Monoclinic Ta2Mo3 from first principles

This crystal was derived from Nb2Mo3 (C2/m; itself made from Mo by substitution) by replacing Nb by Ta.

Method
Structure relaxed by r2SCAN in the program VASP. Relaxed separately: PBEsol (GPAW) and the machine-learned potential MACE-MPA-0.

Computing times, on virtual CPUs of a shared Intel Xeon server
Method | k-points | One run
r2SCAN (VASP) | 8×8×13 | not given
r2SCAN (GPAW) | 8×8×13 | 5.6 min on 8 CPUs
PBEsol (GPAW) | 8×8×13 | 2.7 min on 6 CPUs
SCAN (VASP) | 8×8×13 | not given
MACE-MPA-0 | n/a | under 1 s on 1 CPU
One run is the wall time to compute the 5-atom cell from scratch, at fixed geometry with those k-points, plus any analysis of its bands, orbitals and charges, which differs between methods.

The density of states is a broadened average over interpolated bands, and can be 20% or more from the value at the Fermi level itself.

Structure
The crystal is monoclinic (C2/m). Its primitive cell in extended XYZ format, in Å:
5
Lattice="6.5377 -2.2611 0.0134 6.5377 2.2611 0.0134 -0.379 0 2.7941" pbc="T T T"
Ta 10.224 0 2.017
Ta 2.472 0 0.803
Mo 7.474 0 2.519
Mo -0.189 0 1.397
Mo 5.222 0 0.302

Stability
At 0 K, MACE-MPA-0 finds no imaginary vibration in a supercell of 80 atoms.

Properties
Method | Formation energy (eV/atom) | Volume per atom (Å³) | Bulk modulus (GPa) | Density of states at E_F (states/eV per atom)
r2SCAN | −0.105 | 16.53 | n/a | 0.53
PBEsol | −0.102 | 16.16 | n/a | 0.54
MACE-MPA-0 | −0.107 | 16.69 | 290 | n/a

It has no band gap in r2SCAN, and the states at the Fermi level are mainly Mo d and Ta d.